Relaxed structures from a DFT study of interstitial Si in ZrO2 (P21/c)

They can include metastable forms and reference structures, such as a clean host or a free molecule. Learned potentials proposed many of the starting structures, and made any amorphous part.

A periodic cell (O96SiZr48), relaxed in r2SCAN:
145
Lattice="-4.2916 10.4506 -5.2504 -4.2916 -10.4506 -5.2504 -6.8758 0 10.5295" pbc="T T T"
Zr -7.684 0.217 -8.978
O -8.772 -1.343 -7.759
O -6.933 -4.357 -7.046
O -6.939 0.861 -7.047
Zr -10.34 -0.209 -6.763
Zr -8.113 -2.829 -6.344
Zr -8.121 2.383 -6.332
O -6.38 -1.734 -6.071
O -6.378 3.479 -6.1
O -4.53 1.272 -5.376
O -4.543 6.488 -5.373
O -4.547 -9.225 -5.341
O -4.614 -3.924 -5.328
O -9.697 1.274 -5.342
O -4.239 -6.607 -5.1
O -9.182 -1.255 -5.126
O -7.388 -3.464 -4.41
O -7.362 1.752 -4.422
O -7.352 6.972 -4.434
Zr -5.62 2.829 -4.156
Zr -5.717 -7.678 -4.12
Zr -10.757 -2.387 -4.125
Zr -5.649 -2.374 -4.132
Zr -5.627 8.061 -4.143
Zr -3.673 -5.088 -3.661
Zr -8.555 -5.006 -3.718
Zr -8.551 0.225 -3.71
Zr -3.375 0.223 -3.724
Zr -8.521 5.435 -3.736
Zr -3.389 5.437 -3.718
O -6.781 4.366 -3.462
O -6.826 -6.085 -3.429
O -11.95 -0.857 -3.424
O -6.814 -0.848 -3.439
O -4.971 -9.128 -2.722
O -10.127 -3.879 -2.716
O -5.103 -3.825 -2.675
O -10.134 1.333 -2.711
O -4.968 1.343 -2.746
O -4.957 6.571 -2.74
O -4.564 -6.613 -2.46
O -9.631 -1.342 -2.49
O -4.47 -1.332 -2.51
O -9.556 3.845 -2.531
O -4.48 3.875 -2.518
O -7.834 -4.379 -1.776
O -2.705 -4.384 -1.813
O -7.789 0.859 -1.796
O -2.641 0.861 -1.805
O -7.763 6.087 -1.805
O -12.993 0.794 -1.738
Zr -6.113 -5.444 -1.467
Zr -11.221 -0.23 -1.501
Zr -6.061 -0.226 -1.516
Zr -6.044 5.002 -1.518
Zr -8.984 -2.831 -1.083
Zr -3.833 -2.832 -1.096
Zr -8.954 2.391 -1.101
Zr -3.851 2.38 -1.11
Zr -8.906 7.641 -1.114
O -12.294 3.276 -0.91
O -7.262 -6.979 -0.783
O -12.38 -1.778 -0.799
O -7.244 -1.748 -0.811
O -2.085 -1.748 -0.82
O -7.213 3.465 -0.822
O -2.159 3.474 -0.825
O -7.201 8.723 -0.794
O -10.557 -3.961 -0.077
O -5.4 -3.965 -0.088
O -10.531 1.248 -0.083
O -5.426 1.25 -0.105
O -5.394 6.493 -0.109
O -10.399 6.597 -0.12
O -10.071 -6.487 0.149
O -4.921 -6.497 0.125
O -10.071 -1.278 0.143
O -4.918 -1.282 0.126
O -9.97 3.941 0.11
O -4.915 3.952 0.128
O -13.38 -3.491 0.848
O -8.214 -3.49 0.81
O -8.214 1.733 0.836
O -3.122 1.707 0.811
O -8.165 6.971 0.847
O -8.229 -8.692 0.863
O -13.386 1.783 0.885
Zr -6.486 -7.613 1.14
Zr -11.645 -2.405 1.13
Zr -6.49 -2.404 1.115
Zr -11.577 2.775 1.074
Zr -6.488 2.827 1.116
Zr -9.388 0.211 1.546
Zr -4.279 0.195 1.545
Zr -9.387 5.452 1.52
Zr -9.395 -4.995 1.555
O -7.65 -6.069 1.823
O -12.815 -0.86 1.822
O -7.675 -0.884 1.836
O -2.528 -0.877 1.821
O -12.866 4.401 1.783
O -7.667 4.351 1.825
O -5.775 -3.872 2.503
O -10.972 1.339 2.525
O -5.836 1.34 2.533
O -10.985 6.573 2.517
O -10.975 -3.881 2.568
O -10.545 3.887 2.731
O -10.475 -6.547 2.804
O -10.501 -1.343 2.768
O -5.352 -1.34 2.755
O -5.35 3.873 2.762
O -10.478 9.111 2.765
O -8.563 -4.2 3.398
O -8.657 0.882 3.466
O -3.503 0.874 3.462
O -8.664 6.08 3.461
Zr -6.812 -5.407 3.711
Zr -6.918 5.007 3.749
Zr -12.085 -5.462 3.791
Zr -12.084 -0.208 3.755
Zr -6.927 -0.212 3.755
Zr -12.091 5.032 3.762
Zr -9.838 -8.059 4.194
Zr -9.883 -2.788 4.171
Zr -9.841 2.409 4.164
Zr -4.697 2.39 4.176
Zr -9.832 7.609 4.174
O -8.12 -1.706 4.493
O -8.111 3.493 4.46
O -6.271 1.287 5.166
O -10.921 -1.267 5.398
O -5.734 -1.215 5.374
O -10.93 3.965 5.38
O -10.918 9.161 5.395
Si -8.559 -5.1 5.49
O -8.969 -3.498 6.139
O -9.089 1.76 6.095
Zr -7.25 -2.324 6.381
Zr -7.349 2.84 6.389
Zr -5.098 0.243 6.812
O -8.509 -0.859 7.085
O -8.524 4.361 7.104
O -6.69 1.364 7.802
Zr -7.782 -0.222 9.016

A periodic cell (O96SiZr48, charge +1, atomic moments summing to 0.7 μB), relaxed in r2SCAN:
145
Lattice="-4.2916 10.4506 -5.2504 -4.2916 -10.4506 -5.2504 -6.8758 0 10.5295" pbc="T T T"
Zr -7.65 0.25 -8.975
O -8.761 -1.337 -7.759
O -6.921 -4.362 -7.038
O -6.924 0.867 -7.044
Zr -10.343 -0.221 -6.767
Zr -8.108 -2.826 -6.351
Zr -8.13 2.374 -6.332
O -6.36 -1.74 -6.083
O -6.4 3.469 -6.062
O -4.528 -9.183 -5.351
O -9.692 1.259 -5.353
O -4.541 1.27 -5.366
O -4.51 6.505 -5.406
O -4.498 -3.936 -5.324
O -9.2 -1.279 -5.132
O -7.364 -3.471 -4.424
O -7.374 1.744 -4.418
O -7.343 6.973 -4.417
Zr -5.648 -2.361 -4.156
Zr -5.652 -7.643 -4.149
Zr -10.787 -2.413 -4.144
Zr -5.635 2.816 -4.119
Zr -5.613 8.07 -4.14
Zr -8.545 -5.007 -3.721
Zr -8.547 0.199 -3.722
Zr -3.409 0.233 -3.721
Zr -8.537 5.431 -3.724
Zr -3.375 5.437 -3.709
Zr -3.639 -5.032 -3.646
O -6.796 -0.858 -3.453
O -6.779 4.372 -3.461
O -6.791 -6.073 -3.443
O -11.951 -0.881 -3.424
O -4.957 -9.098 -2.726
O -10.143 -3.893 -2.728
O -5.049 -3.849 -2.702
O -10.121 1.318 -2.732
O -4.963 1.342 -2.728
O -4.942 6.572 -2.747
O -9.591 3.848 -2.567
O -4.515 -6.564 -2.495
O -9.628 -1.361 -2.504
O -4.472 -1.344 -2.506
O -4.465 3.878 -2.498
O -7.826 -4.376 -1.782
O -2.699 -4.359 -1.803
O -7.771 0.82 -1.816
O -2.632 0.867 -1.79
O -7.779 6.073 -1.798
O -12.975 0.779 -1.747
Zr -6.11 -5.446 -1.474
Zr -11.18 -0.218 -1.507
Zr -6.053 -0.235 -1.506
Zr -6.038 5.001 -1.519
Zr -8.982 -2.832 -1.085
Zr -3.823 -2.814 -1.064
Zr -8.929 2.381 -1.14
Zr -3.821 2.392 -1.092
Zr -8.94 7.608 -1.108
O -12.28 3.277 -0.957
O -7.152 3.425 -0.857
O -7.245 -6.985 -0.805
O -12.357 -1.758 -0.78
O -7.231 -1.767 -0.812
O -2.076 -1.736 -0.808
O -2.078 3.468 -0.819
O -7.227 8.7 -0.818
O -10.569 -3.959 -0.094
O -5.395 -3.968 -0.089
O -5.37 1.241 -0.102
O -10.511 1.25 -0.104
O -5.389 6.487 -0.111
O -9.807 3.863 0.033
O -10.081 -6.49 0.124
O -4.912 -6.5 0.102
O -10.049 -1.274 0.131
O -4.912 -1.285 0.137
O -4.885 3.954 0.133
O -8.23 -3.487 0.827
O -8.162 1.689 0.793
O -3.073 1.743 0.838
O -8.225 6.954 0.808
O -8.222 -8.694 0.853
O -13.367 -3.466 0.873
O -13.362 1.805 0.867
Zr -11.531 2.85 1.016
Zr -6.47 -7.619 1.123
Zr -11.611 -2.388 1.143
Zr -6.489 -2.412 1.122
Zr -6.466 2.809 1.096
Zr -9.404 -5.012 1.533
Zr -9.378 0.231 1.529
Zr -4.247 0.202 1.541
Zr -9.373 5.359 1.501
O -7.67 -6.088 1.789
O -7.671 -0.895 1.842
O -2.505 -0.865 1.811
O -12.796 -0.846 1.819
O -7.662 4.287 1.847
O -12.939 4.416 1.845
O -11.26 6.412 2.285
O -5.805 -3.889 2.523
O -5.818 1.338 2.523
O -10.948 1.351 2.512
O -10.989 -3.882 2.551
O -10.488 -6.576 2.773
O -10.479 -1.35 2.758
O -5.339 -1.349 2.755
O -10.565 3.88 2.805
O -5.341 3.879 2.762
O -10.492 9.04 2.762
O -8.646 -4.32 3.429
O -8.627 0.906 3.444
O -8.749 6.09 3.431
O -3.501 0.862 3.466
Zr -6.921 -5.467 3.717
Zr -12.059 -0.202 3.741
Zr -6.907 -0.185 3.719
Zr -6.932 4.999 3.74
Zr -12.069 -5.455 3.758
Zr -12.113 4.985 3.867
Zr -9.839 -2.82 4.134
Zr -9.807 -8.07 4.175
Zr -9.843 2.395 4.168
Zr -4.689 2.395 4.161
Zr -9.765 7.652 4.232
O -8.136 -1.675 4.501
O -8.135 3.514 4.476
O -6.292 -3.836 5.137
O -6.265 1.298 5.153
O -10.941 -6.486 5.401
O -10.902 -1.273 5.396
O -5.745 -1.196 5.371
O -10.95 3.954 5.429
O -10.909 9.198 5.397
O -8.927 -3.684 6.036
O -9.085 1.738 6.099
Si -7.735 -4.912 6.156
Zr -7.282 -2.19 6.348
Zr -7.348 2.825 6.376
Zr -5.064 0.253 6.805
O -8.554 -0.863 7.11
O -8.524 4.356 7.1
O -6.677 1.327 7.788
Zr -7.776 -0.206 9.031

A periodic cell (O96SiZr48, charge +3, atomic moments summing to 0.6 μB), relaxed in r2SCAN:
145
Lattice="-4.2916 10.4506 -5.2504 -4.2916 -10.4506 -5.2504 -6.8758 0 10.5295" pbc="T T T"
Zr -7.685 0.215 -8.953
O -8.771 -1.347 -7.759
O -6.932 -4.372 -7.043
O -6.941 0.849 -7.035
Zr -10.353 -0.229 -6.768
Zr -8.117 -2.839 -6.354
Zr -8.134 2.37 -6.339
O -6.374 -1.755 -6.077
O -6.389 3.466 -6.117
O -4.548 1.267 -5.37
O -4.513 6.493 -5.434
O -4.535 -9.192 -5.34
O -4.501 -3.944 -5.325
O -9.698 1.252 -5.349
O -9.222 -1.282 -5.132
O -7.379 -3.475 -4.421
O -7.379 1.748 -4.428
O -7.344 6.949 -4.444
Zr -5.663 -2.366 -4.154
Zr -5.668 -7.651 -4.146
Zr -10.776 -2.41 -4.144
Zr -5.641 2.816 -4.139
Zr -5.625 8.052 -4.149
Zr -8.551 -5.012 -3.72
Zr -3.649 -5.043 -3.663
Zr -8.551 0.204 -3.721
Zr -3.441 0.239 -3.725
Zr -8.536 5.428 -3.732
Zr -3.38 5.428 -3.719
O -6.795 4.358 -3.46
O -6.794 -6.074 -3.444
O -11.962 -0.897 -3.421
O -6.808 -0.852 -3.446
O -4.954 6.562 -2.758
O -4.974 -9.106 -2.718
O -10.158 -3.897 -2.726
O -5.045 -3.861 -2.71
O -10.123 1.319 -2.72
O -4.983 1.347 -2.735
O -4.502 -6.564 -2.507
O -9.631 -1.363 -2.511
O -4.485 -1.349 -2.512
O -9.608 3.843 -2.537
O -4.478 3.876 -2.513
O -2.673 -4.379 -1.856
O -7.837 -4.384 -1.777
O -7.792 0.851 -1.798
O -2.654 0.866 -1.791
O -7.794 6.081 -1.803
O -12.961 0.814 -1.748
Zr -6.117 -5.45 -1.478
Zr -11.183 -0.221 -1.519
Zr -6.061 -0.238 -1.509
Zr -6.045 5.005 -1.527
Zr -8.983 -2.832 -1.084
Zr -3.823 -2.829 -1.084
Zr -8.93 2.39 -1.107
Zr -3.828 2.396 -1.103
Zr -8.951 7.617 -1.126
O -12.332 3.334 -0.881
O -7.237 -7.002 -0.813
O -12.364 -1.755 -0.778
O -7.241 -1.764 -0.812
O -2.083 -1.751 -0.821
O -7.214 3.477 -0.815
O -2.085 3.459 -0.822
O -7.245 8.679 -0.827
O -10.571 -3.96 -0.082
O -5.399 -3.97 -0.093
O -5.393 1.249 -0.107
O -10.527 1.267 -0.092
O -5.407 6.485 -0.112
O -10.076 -6.495 0.132
O -4.914 -6.505 0.106
O -10.056 -1.264 0.127
O -4.913 -1.29 0.122
O -4.899 3.949 0.122
O -10.008 3.963 0.118
O -8.21 -8.705 0.843
O -8.238 -3.488 0.841
O -8.201 1.743 0.823
O -3.09 1.739 0.834
O -8.279 6.955 0.801
O -13.375 -3.461 0.874
O -13.39 1.794 0.897
Zr -6.459 -7.643 1.106
Zr -11.618 -2.383 1.146
Zr -6.491 -2.422 1.112
Zr -11.584 2.707 1.065
Zr -6.435 2.783 1.094
Zr -9.42 -5.012 1.54
Zr -9.365 0.211 1.535
Zr -4.242 0.187 1.528
Zr -9.238 5.356 1.551
O -12.818 4.477 1.668
O -7.681 -6.112 1.78
O -12.811 -0.853 1.825
O -7.66 -0.882 1.826
O -2.508 -0.88 1.805
O -7.614 4.314 1.851
O -11.21 6.38 2.234
O -5.821 -3.903 2.533
O -10.966 1.308 2.522
O -5.814 1.326 2.518
O -10.99 -3.876 2.554
O -5.342 -1.362 2.745
O -10.581 3.855 2.747
O -10.498 -6.581 2.771
O -10.481 -1.352 2.754
O -5.336 3.866 2.764
O -10.506 9.049 2.773
O -8.632 0.901 3.441
O -8.747 6.07 3.448
O -8.659 -4.351 3.459
O -3.509 0.842 3.46
Zr -6.932 -5.513 3.647
Zr -6.902 -0.176 3.708
Zr -12.084 -5.46 3.755
Zr -12.08 -0.218 3.752
Zr -12.093 4.982 3.834
Zr -6.891 4.991 3.785
Zr -9.858 -2.809 4.124
Zr -9.839 -8.064 4.176
Zr -9.838 2.389 4.173
Zr -4.679 2.382 4.158
Zr -9.767 7.667 4.251
O -8.139 -1.659 4.491
O -8.127 3.507 4.464
O -6.437 -3.904 5.154
O -6.26 1.288 5.157
O -10.949 -6.497 5.402
O -10.912 -1.282 5.39
O -5.742 -1.211 5.366
O -10.949 3.953 5.401
O -10.919 9.182 5.401
O -8.958 -3.611 6.042
Si -7.735 -4.72 6.114
O -9.099 1.739 6.095
Zr -7.298 -2.108 6.355
Zr -7.359 2.814 6.378
Zr -5.056 0.264 6.814
O -8.57 -0.832 7.111
O -8.528 4.356 7.091
O -6.684 1.323 7.798
Zr -7.799 -0.197 9.045

A periodic cell (O48SiZr24, charge +4), relaxed in HSE06:
73
Lattice="6.0144 -5.2253 -5.2696 6.0144 5.2253 -5.2696 3.4302 0 10.5104" pbc="T T T"
O 8.525 0.96 -7.062
Zr 10.169 -0.233 -6.754
Zr 7.313 2.436 -6.371
O 9.03 -1.761 -6.034
O 10.936 1.236 -5.349
O 11.388 -1.356 -5.164
O 6.261 -1.249 -5.211
O 6.241 4.001 -5.131
O 8.112 -3.67 -4.513
O 8.17 1.836 -4.475
Zr 9.966 2.753 -4.179
Zr 9.888 -2.329 -4.111
Zr 7.035 0.251 -3.826
Zr 12.111 0.189 -3.729
Zr 6.635 -5.027 -3.609
O 8.698 -0.867 -3.489
O 5.392 1.331 -2.753
O 5.258 -3.863 -2.695
O 5.983 -1.432 -2.664
O 10.529 1.337 -2.744
O 10.993 -1.331 -2.517
O 5.775 3.883 -2.506
O 7.644 -4.435 -1.852
O 7.66 0.825 -1.863
O 12.852 0.884 -1.859
Zr 4.591 -0.316 -1.814
Zr 14.542 -0.216 -1.551
Zr 9.417 -0.221 -1.519
O 2.49 0.771 -1.537
Zr 6.625 2.454 -1.162
Zr 6.564 -2.877 -1.073
O 8.283 3.457 -0.966
O 8.284 -1.797 -0.852
O 3.064 -1.363 -0.673
O 10.045 1.27 -0.128
O 5.506 -1.362 0.024
O 4.474 0.916 0.014
O 10.56 -1.265 0.108
Si 2.897 0.23 0.066
O 7.102 1.742 0.711
O 7.29 -3.532 0.791
O 12.382 1.731 0.753
Zr 8.991 -2.397 1.08
Zr 8.964 2.805 1.077
O 2.722 -0.632 1.538
Zr 11.201 0.234 1.504
Zr 6.085 0.162 1.561
O 7.791 -0.875 1.796
O 12.924 -0.862 1.837
O 7.801 4.31 1.8
O 9.713 -3.873 2.514
O 4.49 1.383 2.549
O 9.619 1.371 2.489
O 4.9 -1.34 2.7
O 10.101 -1.313 2.71
O 10.118 3.886 2.737
O 6.807 0.882 3.415
Zr 8.533 -0.184 3.703
Zr 3.433 -0.126 3.723
Zr 5.62 -2.842 4.15
Zr 10.697 -2.736 4.108
Zr 5.631 2.407 4.173
O 7.332 -1.711 4.423
O 7.361 3.479 4.465
O 9.263 1.307 5.119
O 9.177 -3.926 5.16
O 4.078 1.252 5.154
O 4.498 -1.263 5.383
O 6.379 1.696 6.134
Zr 8.09 -2.422 6.254
Zr 8.052 2.827 6.341
Zr 5.166 0.165 6.792
O 6.938 -0.919 7.109

A periodic cell (O48SiZr24, charge +3, net moment 1 μB), relaxed in HSE06:
73
Lattice="6.0144 -5.2253 -5.2696 6.0144 5.2253 -5.2696 3.4302 0 10.5104" pbc="T T T"
O 8.538 0.868 -7.091
Zr 10.257 -0.296 -6.873
Zr 7.36 -2.831 -6.355
Zr 7.36 2.409 -6.429
O 9.15 -1.886 -6.147
O 10.765 1.308 -5.376
O 11.482 -1.275 -5.159
O 6.278 3.947 -5.165
O 6.246 -1.268 -5.128
O 8.253 1.602 -4.496
O 8.104 -3.453 -4.405
Si 9.473 0.499 -4.413
Zr 9.904 -2.528 -4.227
Zr 12.255 0.117 -3.724
Zr 6.698 0.182 -3.677
O 8.683 -0.751 -3.611
O 10.289 1.138 -3.052
O 5.362 -3.882 -2.721
O 5.293 1.347 -2.742
O 5.852 3.85 -2.559
O 10.902 -1.387 -2.529
O 5.822 -1.338 -2.511
O 7.66 0.847 -1.875
O 12.761 0.854 -1.85
O 7.666 -4.363 -1.795
O 2.484 0.847 -1.806
Zr 9.397 -0.255 -1.46
Zr 4.208 -0.182 -1.536
Zr 14.602 -0.226 -1.513
Zr 6.505 -2.85 -1.108
Zr 6.543 2.403 -1.12
O 8.204 -1.756 -0.856
O 3.043 -1.679 -0.759
O 8.257 3.484 -0.82
O 10.113 1.26 -0.199
O 4.958 1.285 -0.11
O 10.512 -1.286 0.124
O 5.419 -1.215 0.107
O 7.199 -3.506 0.781
O 7.308 1.722 0.772
O 12.395 1.753 0.826
Zr 8.984 -2.429 1.109
Zr 3.89 -2.12 1.104
Zr 9.039 2.802 1.063
Zr 0.883 0.23 1.547
Zr 6.167 0.249 1.537
Zr 11.22 0.191 1.513
O 7.817 -0.911 1.832
O 12.936 -0.886 1.771
O 2.631 -0.825 1.842
O 7.864 4.307 1.837
O 9.622 -3.896 2.507
O 4.538 1.286 2.506
O 9.664 1.329 2.481
O 10.132 -1.357 2.749
O 10.139 3.863 2.734
O 4.975 -1.411 2.76
O 6.87 0.887 3.428
Zr 8.582 -0.22 3.72
Zr 3.398 -0.2 3.763
Zr 5.724 -2.784 4.225
Zr 5.642 2.379 4.155
O 7.355 3.506 4.435
O 7.394 -1.738 4.47
O 4.057 1.271 5.145
O 9.209 -3.967 5.157
O 9.277 1.286 5.157
O 4.561 -1.265 5.379
O 6.393 1.726 6.045
Zr 8.102 2.841 6.315
Zr 8.113 -2.419 6.379
Zr 5.214 0.223 6.786
O 6.95 -0.868 7.082

A periodic cell (O48SiZr24, charge +2), relaxed in HSE06:
73
Lattice="6.0144 -5.2253 -5.2696 6.0144 5.2253 -5.2696 3.4302 0 10.5104" pbc="T T T"
O 8.587 0.904 -7.092
Zr 10.311 -0.175 -6.852
Zr 7.343 -2.809 -6.374
Zr 7.35 2.397 -6.397
O 9.101 -1.717 -6.068
O 10.914 1.304 -5.263
O 6.25 -1.267 -5.188
O 11.428 -1.237 -5.19
O 6.216 3.904 -5.184
O 8.063 1.736 -4.456
O 8.037 -3.424 -4.326
Zr 9.938 -2.401 -4.265
Zr 9.699 2.835 -4.063
Zr 6.83 0.281 -3.79
Zr 12.062 0.15 -3.647
O 8.528 -1.01 -3.36
O 5.413 -3.881 -2.897
O 5.329 1.365 -2.769
O 5.785 -1.242 -2.66
O 10.458 1.348 -2.705
O 10.947 -1.32 -2.571
O 5.831 3.872 -2.543
Zr 7.364 -2.555 -2.379
O 7.696 -4.464 -1.834
O 7.657 0.849 -1.831
O 12.771 0.811 -1.773
O 2.517 0.883 -1.789
Zr 4.201 -0.243 -1.562
Zr 14.542 -0.218 -1.554
Zr 9.441 -0.139 -1.503
Zr 6.518 2.382 -1.12
O 8.259 3.418 -0.851
O 8.395 -1.779 -0.833
O 3.061 -1.732 -0.769
Si 6.14 -2.789 -0.235
O 4.916 1.227 -0.119
O 10.054 1.283 -0.092
O 10.599 -1.241 0.118
O 5.371 -1.347 0.243
O 7.194 1.795 0.836
O 12.374 1.756 0.785
O 7.106 -3.32 1.015
Zr 9.04 -2.366 1.121
Zr 8.969 2.824 1.094
Zr 0.841 0.08 1.463
Zr 11.23 0.232 1.524
Zr 6.07 0.24 1.58
O 2.618 -0.857 1.811
O 12.965 -0.853 1.805
O 7.827 -0.812 1.765
O 7.81 4.417 1.765
O 9.634 -3.862 2.493
O 9.66 1.344 2.51
O 4.466 1.384 2.519
O 10.128 -1.344 2.723
O 10.095 3.881 2.736
O 4.934 -1.336 2.781
O 6.785 0.857 3.452
Zr 8.538 -0.209 3.699
Zr 3.395 -0.226 3.761
Zr 5.611 -2.814 4.159
Zr 5.605 2.402 4.165
O 7.36 -1.761 4.389
O 7.338 3.463 4.409
O 9.247 -3.987 5.068
O 9.187 1.268 5.107
O 4.03 1.276 5.161
O 4.522 -1.27 5.397
O 6.346 1.742 6.066
Zr 8.057 -2.398 6.292
Zr 8.055 2.813 6.33
Zr 5.165 0.209 6.789
O 6.875 -0.892 7.076

A periodic cell (O48SiZr24, charge +1, net moment 1 μB), relaxed in HSE06:
73
Lattice="6.0144 -5.2253 -5.2696 6.0144 5.2253 -5.2696 3.4302 0 10.5104" pbc="T T T"
O 8.542 0.91 -7.114
Zr 10.262 -0.242 -6.812
Zr 7.38 -2.843 -6.353
Zr 7.35 2.407 -6.414
O 9.189 -1.937 -6.223
O 10.913 1.38 -5.402
O 11.665 -1.367 -5.249
O 6.272 3.96 -5.183
O 6.242 -1.262 -5.121
O 8.271 1.533 -4.499
O 8.12 -3.441 -4.439
Si 9.461 0.308 -4.381
Zr 9.949 -2.38 -4.278
Zr 12.102 0.123 -3.776
Zr 6.693 0.187 -3.661
O 8.554 -0.822 -3.454
O 10.233 1.178 -3.01
O 5.384 -3.879 -2.749
O 5.274 1.353 -2.738
O 5.867 3.857 -2.598
O 10.912 -1.362 -2.475
O 5.8 -1.338 -2.493
O 7.645 0.839 -1.855
O 12.751 0.883 -1.866
O 7.697 -4.358 -1.829
O 2.469 0.806 -1.796
Zr 14.556 -0.22 -1.559
Zr 4.215 -0.188 -1.507
Zr 9.376 -0.248 -1.432
Zr 6.52 -2.864 -1.097
Zr 6.534 2.411 -1.15
O 8.304 3.462 -0.854
O 3.044 -1.705 -0.759
O 8.201 -1.734 -0.796
O 10.122 1.26 -0.174
O 4.962 1.273 -0.118
O 10.514 -1.286 0.15
O 5.417 -1.21 0.118
O 7.251 -3.52 0.78
O 7.33 1.687 0.759
O 12.407 1.75 0.815
Zr 8.962 -2.427 1.122
Zr 3.899 -2.2 1.094
Zr 9.004 2.833 1.069
Zr 0.911 0.244 1.516
Zr 11.217 0.204 1.525
Zr 6.137 0.266 1.524
O 12.932 -0.86 1.787
O 2.646 -0.848 1.814
O 7.804 4.278 1.842
O 7.803 -0.908 1.855
O 9.634 -3.896 2.502
O 4.551 1.328 2.491
O 9.647 1.336 2.493
O 10.123 3.866 2.727
O 4.982 -1.41 2.75
O 10.13 -1.346 2.772
O 6.864 0.9 3.435
Zr 3.41 -0.204 3.734
Zr 8.571 -0.214 3.725
Zr 5.71 -2.797 4.214
Zr 5.628 2.386 4.158
O 7.38 -1.726 4.477
O 7.339 3.523 4.456
O 9.201 -3.96 5.136
O 4.064 1.268 5.133
O 9.265 1.296 5.162
O 4.567 -1.257 5.382
O 6.389 1.737 6.066
Zr 8.098 2.879 6.335
Zr 8.119 -2.419 6.377
Zr 5.218 0.219 6.783
O 6.949 -0.87 7.083

A periodic cell (O48SiZr24), relaxed in HSE06:
73
Lattice="6.0144 -5.2253 -5.2696 6.0144 5.2253 -5.2696 3.4302 0 10.5104" pbc="T T T"
O 8.633 1.012 -7.164
Zr 10.376 -0.202 -6.835
Zr 7.364 -2.855 -6.354
Zr 7.306 2.409 -6.377
O 9.184 -1.963 -6.192
O 11.1 1.345 -5.414
O 11.509 -1.302 -5.186
O 6.277 3.913 -5.164
O 6.079 -1.404 -5.114
Si 8.64 0.109 -5.065
O 8.119 -3.466 -4.427
O 8.234 1.705 -4.41
Zr 9.917 -2.464 -4.226
Zr 12.107 0.211 -3.781
Zr 6.661 0.114 -3.681
O 8.631 -0.842 -3.514
O 5.417 -3.917 -2.784
O 10.514 1.338 -2.789
O 5.224 1.365 -2.696
O 10.944 -1.347 -2.559
O 5.917 3.835 -2.567
O 5.754 -1.397 -2.476
O 12.834 0.856 -1.873
O 7.71 -4.382 -1.833
O 2.449 0.772 -1.781
O 7.627 0.822 -1.843
Zr 14.556 -0.23 -1.562
Zr 4.202 -0.234 -1.492
Zr 9.407 -0.199 -1.54
Zr 6.567 -2.842 -1.128
Zr 6.51 2.376 -1.128
O 3.058 -1.75 -0.77
O 8.272 -1.734 -0.839
O 8.262 3.447 -0.849
O 4.944 1.248 -0.089
O 10.052 1.247 -0.139
O 10.571 -1.272 0.105
O 5.434 -1.24 0.12
O 12.373 1.676 0.73
O 7.323 -3.493 0.804
O 7.272 1.725 0.796
Zr 9.01 -2.404 1.095
Zr 3.933 -2.341 1.105
Zr 8.984 2.816 1.076
Zr 0.949 0.186 1.506
Zr 6.117 0.219 1.537
Zr 11.217 0.196 1.53
O 2.697 -0.868 1.802
O 7.834 -0.883 1.826
O 12.961 -0.866 1.806
O 7.805 4.336 1.788
O 9.654 -3.882 2.489
O 4.53 1.336 2.504
O 9.661 1.325 2.522
O 4.997 -1.347 2.741
O 10.105 3.852 2.728
O 10.151 -1.344 2.775
O 6.839 0.873 3.446
Zr 3.411 -0.234 3.729
Zr 8.547 -0.252 3.756
Zr 5.63 -2.858 4.131
Zr 5.637 2.393 4.152
O 7.3 -1.758 4.421
O 7.354 3.494 4.44
O 9.222 -4.027 5.124
O 4.077 1.258 5.122
O 9.143 1.281 5.166
O 4.536 -1.284 5.376
O 6.362 1.744 6.078
Zr 8.046 -2.477 6.362
Zr 8.102 2.833 6.362
Zr 5.208 0.205 6.777
O 6.923 -0.895 7.073

A periodic cell (O48SiZr24, charge +4), relaxed in DD-RSH-CAM:
73
Lattice="6.0144 -5.2253 -5.2696 6.0144 5.2253 -5.2696 3.4302 0 10.5104" pbc="T T T"
O 8.537 0.975 -7.09
Zr 10.163 -0.234 -6.755
Zr 7.317 2.43 -6.371
O 9.011 -1.732 -6.006
O 10.95 1.234 -5.357
O 11.376 -1.362 -5.156
O 6.246 -1.256 -5.204
O 6.22 3.998 -5.121
O 8.114 -3.689 -4.533
O 8.19 1.813 -4.508
Zr 9.967 2.753 -4.183
Zr 9.882 -2.328 -4.112
Zr 7.043 0.252 -3.828
Zr 12.12 0.191 -3.731
Zr 6.641 -5.022 -3.611
O 8.679 -0.891 -3.46
O 5.4 1.321 -2.754
O 10.552 1.339 -2.756
O 5.265 -3.866 -2.701
O 5.97 -1.425 -2.659
O 10.976 -1.331 -2.511
O 5.773 3.891 -2.501
O 7.663 -4.406 -1.88
O 7.696 0.872 -1.903
O 12.87 0.903 -1.886
Zr 4.573 -0.318 -1.814
Zr 9.413 -0.222 -1.519
Zr 14.535 -0.221 -1.547
O 2.503 0.784 -1.537
Zr 6.636 2.459 -1.166
Zr 6.566 -2.876 -1.072
O 8.265 3.49 -0.938
O 8.26 -1.759 -0.819
O 3.057 -1.339 -0.659
O 10.059 1.274 -0.14
O 5.497 -1.378 0.035
O 4.467 0.898 0.022
O 10.545 -1.266 0.117
Si 2.905 0.229 0.066
O 7.109 1.715 0.682
O 12.399 1.699 0.725
O 7.311 -3.564 0.761
Zr 8.985 -2.393 1.082
Zr 8.963 2.806 1.08
O 2.728 -0.629 1.538
Zr 11.206 0.234 1.503
Zr 6.088 0.161 1.565
O 7.768 -0.905 1.828
O 7.784 4.279 1.829
O 12.905 -0.893 1.866
O 9.732 -3.874 2.505
O 4.505 1.382 2.546
O 9.633 1.371 2.48
O 4.887 -1.333 2.71
O 10.082 -1.311 2.718
O 10.105 3.888 2.749
O 6.825 0.909 3.39
Zr 8.525 -0.192 3.705
Zr 3.428 -0.118 3.72
Zr 5.627 -2.846 4.146
Zr 10.699 -2.735 4.107
Zr 5.637 2.406 4.172
O 7.313 -1.688 4.451
O 7.343 3.504 4.494
O 9.185 -3.922 5.149
O 4.093 1.256 5.142
O 9.277 1.304 5.109
O 4.484 -1.262 5.399
O 6.397 1.673 6.112
Zr 8.087 -2.427 6.251
Zr 8.047 2.83 6.344
Zr 5.171 0.164 6.793
O 6.925 -0.94 7.125
